Relaxed structures: In2TeSe

Films of In2TeSe with (110) faces were cut to different thicknesses. Each has the bulk's composition, and bare surfaces. Indices refer to the conventional cell of the ordered crystal (P4/mmm). On the cubic axes of the simpler crystal in which Se and Te aren't told apart, (110) is of the type {100}. The in-plane lattice was held at the bulk's, and all atoms relaxed.

The (110) surface of In2TeSe (P4/mmm), 6.1 Å film, relaxed in PBE:
8
Lattice="6.1565 0 0 0 6.1028 0 0 0 16.0515" pbc="T T F"
Te 0 0 6.242
Se 3.078 3.051 6.522
In 0 3.051 6.683
In 3.078 0 6.77
In 3.078 3.051 9.281
In 0 0 9.368
Se 3.078 0 9.529
Te 0 3.051 9.809

The (110) surface of In2TeSe (P4/mmm), 9.2 Å film, relaxed in PBE:
12
Lattice="6.1565 0 0 0 6.1028 0 0 0 19.1029" pbc="T T F"
Te 0 0 6.144
In 0 3.051 6.435
In 3.078 0 6.646
Se 3.078 3.051 6.898
In 0 0 9.551
Se 3.078 0 9.551
Te 0 3.051 9.551
In 3.078 3.051 9.551
Se 3.078 3.051 12.205
In 3.078 0 12.457
In 0 3.051 12.668
Te 0 0 12.959

The (110) surface of In2TeSe (P4/mmm), 12.2 Å film, relaxed in PBE:
16
Lattice="6.1565 0 0 0 6.1028 0 0 0 22.1544" pbc="T T F"
Te 0 0 6.034
Se 3.078 3.051 6.278
In 0 3.051 6.362
In 3.078 0 6.525
In 3.078 3.051 9.059
In 0 0 9.244
Se 3.078 0 9.3
Te 0 3.051 9.491
Te 0 0 12.663
In 0 3.051 12.911
Se 3.078 3.051 12.854
In 3.078 0 13.096
In 3.078 3.051 15.629
In 0 0 15.793
Se 3.078 0 15.876
Te 0 3.051 16.121

The (110) surface of In2TeSe (P4/mmm), 15.3 Å film, relaxed in PBE:
20
Lattice="6.1565 0 0 0 6.1028 0 0 0 25.2059" pbc="T T F"
Te 0 0 6.178
In 0 3.051 6.406
In 3.078 0 6.667
Se 3.078 3.051 6.683
In 0 0 9.415
Se 3.078 0 9.506
Te 0 3.051 9.516
In 3.078 3.051 9.488
Te 0 0 12.603
In 3.078 0 12.603
In 0 3.051 12.603
Se 3.078 3.051 12.603
Se 3.078 0 15.7
Te 0 3.051 15.69
In 3.078 3.051 15.718
In 0 0 15.791
In 3.078 0 18.539
Se 3.078 3.051 18.523
In 0 3.051 18.8
Te 0 0 19.028
